Relaxed structures: Na2Ge3P3

In Na2Ge3P3, one Na atom in 8 (12-fold site) was replaced by Mg, Ca or Ba. All runs used one cell of 32 atoms, in which the atoms and the lattice relaxed.

Na2Ge3P3 (P-1), relaxed in r2SCAN:
{"group": "P-1", "cell": {"a": 3.619, "b": 8.98, "c": 11.378, "alpha": 93.04, "beta": 90.02, "gamma": 101.61}, "sites": [["Ge", "2i", 0.0096, 0.0201, 0.207], ["Ge", "2i", 0.0435, 0.0867, 0.5885], ["Ge", "2i", 0.3272, 0.6546, 0.2376], ["Na", "2i", 0.1533, 0.3061, 0.0347], ["Na", "2i", 0.1676, 0.3353, 0.3611], ["P", "2i", 0.2523, 0.5045, 0.8039], ["P", "2i", 0.373, 0.7459, 0.4372], ["P", "2i", 0.4353, 0.8713, 0.1288]]}

Na2Ge3P3 (P-1), relaxed in PBEsol:
{"group": "P-1", "cell": {"a": 3.605, "b": 8.931, "c": 11.286, "alpha": 92.42, "beta": 90.04, "gamma": 101.61}, "sites": [["Ge", "2i", 0.012, 0.026, 0.2037], ["Ge", "2i", 0.0425, 0.0843, 0.5904], ["Ge", "2i", 0.3291, 0.6587, 0.2364], ["Na", "2i", 0.156, 0.3108, 0.0335], ["Na", "2i", 0.1688, 0.3376, 0.3619], ["P", "2i", 0.2515, 0.5029, 0.8047], ["P", "2i", 0.3732, 0.7466, 0.4371], ["P", "2i", 0.4375, 0.8767, 0.1246]]}

Na2Ge3P3 (P-1), relaxed in HSE06:
{"group": "P-1", "cell": {"a": 3.61, "b": 9.047, "c": 11.4, "alpha": 93.16, "beta": 90.02, "gamma": 101.5}, "sites": [["Ge", "2i", 0.0088, 0.0181, 0.2073], ["Ge", "2i", 0.0432, 0.0865, 0.5885], ["Ge", "2i", 0.3279, 0.6558, 0.2395], ["Na", "2i", 0.1539, 0.3072, 0.0349], ["Na", "2i", 0.1667, 0.3336, 0.3597], ["P", "2i", 0.2512, 0.5025, 0.8022], ["P", "2i", 0.374, 0.7477, 0.4377], ["P", "2i", 0.4345, 0.8693, 0.1301]]}

Mg substituting for Na (12-fold site) in Na2Ge3P3 (P-1), 1 in 8, relaxed in r2SCAN:
32
Lattice="0.0035 -7.2224 -0.0031 8.7912 -1.8098 0.0032 -0.5381 3.6165 11.2786" pbc="T T T"
Na 2.73 -7.232 0.331
Na 2.689 -3.611 0.415
P 7.585 -7.231 1.461
P 7.56 -3.597 1.478
P 4.097 -5.485 2.342
Ge 0.046 -3.6 2.316
P 4.089 -1.744 2.363
Ge 0.03 0.002 2.409
Ge 5.599 -7.226 2.731
Ge 5.53 -3.61 2.738
Mg 2.609 0.012 3.845
Na 2.662 -3.614 4.086
Ge 7.808 -5.413 4.643
Ge 7.753 -1.812 4.691
P 6.296 -3.631 4.981
P 6.311 0.015 4.989
P 1.972 -5.469 6.26
P 1.978 -1.748 6.267
Ge 0.521 -3.607 6.582
Ge 0.442 -0.001 6.637
Na 5.562 -5.423 7.229
Na 5.551 -1.801 7.229
Ge 2.684 -1.793 8.561
Ge 2.682 1.796 8.559
Ge 8.251 -5.421 8.905
P 4.046 -3.609 9.041
Ge 8.223 -1.81 8.969
P 4.052 0.003 9.092
P 0.714 -1.809 9.806
P 0.713 1.809 9.805
Na 5.683 1.813 10.834
Na 5.637 -1.803 10.866

Mg substituting for Na (12-fold site) in Na2Ge3P3 (P-1), 1 in 8, relaxed in PBEsol:
32
Lattice="0.0084 -7.1885 -0.0067 8.7368 -1.8073 0.0712 -0.4488 3.6057 11.1642" pbc="T T T"
Na 2.727 -7.203 0.363
Na 2.723 -3.598 0.416
P 7.621 -7.2 1.429
P 7.582 -3.576 1.451
Ge 0.128 -3.572 2.231
P 4.128 -5.456 2.33
P 4.121 -1.743 2.35
Ge 0.125 0.006 2.327
Ge 5.647 -7.192 2.713
Ge 5.568 -3.595 2.726
Mg 2.691 0.01 3.912
Na 2.7 -3.595 4.063
Ge 7.834 -5.389 4.626
Ge 7.778 -1.803 4.674
P 6.311 -3.616 4.97
P 6.317 0.014 4.978
P 2.01 -5.45 6.207
P 2.015 -1.729 6.214
Ge 0.558 -3.587 6.537
Ge 0.46 -0.001 6.601
Na 5.565 -5.398 7.19
Na 5.552 -1.792 7.19
Ge 2.688 -1.782 8.511
Ge 2.683 1.786 8.511
Ge 8.205 -5.403 8.922
P 4.07 -3.591 8.987
Ge 8.172 -1.809 9
P 4.078 0.005 9.045
P 0.725 -1.804 9.771
P 0.72 1.802 9.773
Na 5.599 -1.793 10.837
Na 5.641 1.812 10.806

Mg substituting for Na (12-fold site) in Na2Ge3P3 (P-1), 1 in 8, relaxed in HSE06:
32
Lattice="-0.0024 -7.2051 0.0039 8.8361 -1.7982 -0.0176 -0.5669 3.5965 11.3297" pbc="T T T"
Na 2.762 -7.208 0.332
Na 2.697 -3.596 0.426
P 7.579 -7.212 1.479
P 7.566 -3.593 1.482
Ge 0.02 -3.598 2.341
P 4.117 -5.453 2.367
P 4.119 -1.745 2.384
Ge -0.001 -0.007 2.418
Ge 5.609 -7.202 2.76
Ge 5.558 -3.6 2.761
Mg 2.609 0.015 3.832
Na 2.659 -3.605 4.104
Ge 7.833 -5.398 4.654
Ge 7.786 -1.802 4.693
P 6.327 -3.616 4.995
P 6.34 0.02 4.999
P 1.958 -5.459 6.3
P 1.961 -1.764 6.305
Ge 0.505 -3.61 6.622
Ge 0.439 -0.009 6.663
Na 5.567 -5.41 7.256
Na 5.558 -1.797 7.252
Ge 2.663 -1.798 8.583
Ge 2.664 1.787 8.578
Ge 8.282 -5.407 8.923
Ge 8.259 -1.805 8.972
P 4.028 -3.608 9.065
P 4.033 -0.005 9.107
P 0.707 -1.81 9.836
P 0.708 1.798 9.833
Na 5.653 -1.807 10.881
Na 5.704 1.796 10.851

Ca substituting for Na (12-fold site) in Na2Ge3P3 (P-1), 1 in 8, relaxed in r2SCAN:
32
Lattice="0.0112 -7.2501 -0.0071 8.7249 -1.8259 -0.0059 -0.5494 3.6371 11.4047" pbc="T T T"
Na 2.677 -7.262 0.318
Na 2.652 -3.634 0.371
P 7.603 -7.26 1.452
P 7.537 -3.619 1.482
P 4.15 -5.475 2.219
P 4.131 -1.786 2.242
Ge 0.071 -3.598 2.394
Ge 0.065 -0.003 2.423
Ge 5.599 -7.259 2.642
Ge 5.534 -3.626 2.724
Na 2.71 -3.619 4.137
Ca 2.771 0.008 4.145
Ge 7.702 -5.443 4.692
Ge 7.67 -1.82 4.712
P 6.206 -3.649 5.005
P 6.169 0.007 4.952
P 1.932 -5.455 6.395
P 1.909 -1.778 6.388
Ge 0.44 -3.625 6.69
Ge 0.396 0.012 6.719
Na 5.509 -5.436 7.297
Na 5.509 -1.823 7.302
Ge 2.641 -1.804 8.671
Ge 2.641 1.807 8.682
Ge 8.138 -5.452 9.029
P 4.016 -3.621 9.144
Ge 8.122 -1.827 9.067
P 4.022 0.001 9.157
P 0.673 -1.813 9.919
P 0.667 1.813 9.922
Na 5.557 -1.802 10.993
Na 5.571 1.818 10.982

Ca substituting for Na (12-fold site) in Na2Ge3P3 (P-1), 1 in 8, relaxed in PBEsol:
32
Lattice="0.0157 -7.2158 -0.0099 8.6572 -1.8228 0.0413 -0.4846 3.6249 11.3266" pbc="T T T"
Na 2.686 -7.232 0.329
Na 2.671 -3.621 0.374
P 7.612 -7.228 1.425
P 7.533 -3.597 1.459
P 4.134 -5.452 2.223
P 4.113 -1.781 2.247
Ge 0.142 -3.569 2.335
Ge 0.137 -0.001 2.37
Ge 5.61 -7.227 2.63
Ge 5.537 -3.611 2.718
Na 2.728 -3.603 4.139
Ca 2.794 0.007 4.147
Ge 7.696 -5.419 4.676
Ge 7.66 -1.812 4.697
P 6.148 0.005 4.94
P 6.189 -3.634 4.995
P 1.957 -5.431 6.368
P 1.932 -1.765 6.362
Ge 0.46 -3.606 6.666
Ge 0.408 0.013 6.698
Na 5.49 -5.412 7.26
Na 5.485 -1.812 7.263
Ge 2.638 -1.793 8.642
Ge 2.634 1.8 8.656
Ge 8.073 -5.433 9.045
P 4.037 -3.601 9.111
Ge 8.052 -1.826 9.09
P 4.042 0.003 9.127
P 0.676 -1.806 9.905
P 0.666 1.803 9.911
Na 5.529 -1.792 10.967
Na 5.542 1.814 10.955

Ba substituting for Na (12-fold site) in Na2Ge3P3 (P-1), 1 in 8, relaxed in r2SCAN:
32
Lattice="0.0024 -7.2824 -0.006 8.8082 -1.8235 -0.0918 -0.6624 3.6512 11.5676" pbc="T T T"
Na 2.747 -7.286 0.246
Na 2.622 -3.645 0.38
P 7.674 -7.248 1.401
P 7.649 -3.668 1.419
P 4.279 -5.456 2.071
P 4.292 -1.825 2.072
Ge 0.023 -0.002 2.394
Ge 0.076 -3.627 2.524
Ge 5.67 -7.276 2.555
Ge 5.647 -3.646 2.615
Na 2.845 -3.639 4.21
Ba 2.766 0.004 4.213
Ge 7.699 -5.459 4.705
Ge 7.714 -1.826 4.671
P 6.205 -3.646 4.938
P 6.196 0.002 4.897
P 1.764 -5.419 6.567
P 1.752 -1.849 6.568
Ge 0.29 0.011 6.844
Ge 0.246 -3.64 6.874
Na 5.461 -5.441 7.344
Na 5.48 -1.835 7.35
Ge 2.534 -1.818 8.803
Ge 2.535 1.831 8.81
Ge 8.108 -1.818 9.132
Ge 8.088 -5.46 9.166
P 3.931 -3.633 9.234
P 3.929 0.005 9.196
P 0.574 -1.81 10.082
P 0.573 1.82 10.087
Na 5.5 -1.794 11.066
Na 5.5 1.815 11.083

Ba substituting for Na (12-fold site) in Na2Ge3P3 (P-1), 1 in 8, relaxed in PBEsol:
32
Lattice="0.0078 -7.2497 -0.01 8.7295 -1.822 -0.0356 -0.5851 3.6417 11.4662" pbc="T T T"
Na 2.739 -7.258 0.27
Na 2.663 -3.636 0.362
P 7.675 -7.21 1.378
P 7.644 -3.651 1.398
P 4.262 -5.433 2.086
P 4.268 -1.819 2.092
Ge 0.1 0.006 2.331
Ge 0.155 -3.6 2.458
Ge 5.675 -7.245 2.554
Ge 5.651 -3.63 2.617
Na 2.867 -3.62 4.206
Ba 2.779 0.006 4.201
Ge 7.692 -5.438 4.689
Ge 7.707 -1.818 4.653
P 6.194 -3.63 4.932
P 6.173 -0.003 4.893
P 1.801 -5.389 6.517
P 1.782 -1.843 6.517
Ge 0.267 -3.625 6.837
Ge 0.318 0.013 6.801
Na 5.436 -5.419 7.294
Na 5.455 -1.826 7.301
Ge 2.536 -1.811 8.757
Ge 2.535 1.826 8.769
Ge 8.039 -1.818 9.138
Ge 8.018 -5.444 9.177
P 3.954 -3.615 9.187
P 3.943 0.007 9.156
P 0.581 -1.803 10.047
P 0.578 1.812 10.055
Na 5.478 -1.78 11.016
Na 5.472 1.814 11.039

Ba substituting for Na (12-fold site) in Na2Ge3P3 (P-1), 1 in 8, relaxed in HSE06:
32
Lattice="-0.0042 -7.258 0.002 8.8616 -1.8093 -0.1 -0.6763 3.6256 11.6002" pbc="T T T"
Na 2.778 -7.256 0.242
Na 2.638 -3.626 0.379
P 7.7 -7.231 1.427
P 7.676 -3.655 1.446
P 4.309 -5.433 2.091
P 4.327 -1.818 2.089
Ge 0.004 -0.014 2.439
Ge 5.701 -7.249 2.587
Ge 0.046 -3.628 2.555
Ge 5.68 -3.633 2.647
Na 2.828 -3.627 4.197
Ba 2.8 0.006 4.224
Ge 7.724 -5.437 4.726
Ge 7.741 -1.813 4.692
P 6.223 0.009 4.915
P 6.229 -3.627 4.961
P 1.763 -5.408 6.578
P 1.755 -1.845 6.572
Ge 0.245 -3.631 6.89
Ge 0.291 0.007 6.858
Na 5.48 -5.424 7.379
Na 5.507 -1.833 7.387
Ge 2.533 -1.819 8.803
Ge 2.537 1.816 8.808
Ge 8.164 -1.812 9.136
Ge 8.146 -5.44 9.172
P 3.928 -3.63 9.249
P 3.931 -0.004 9.204
P 0.584 -1.81 10.091
P 0.586 1.806 10.091
Na 5.518 -1.801 11.096
Na 5.524 1.793 11.105
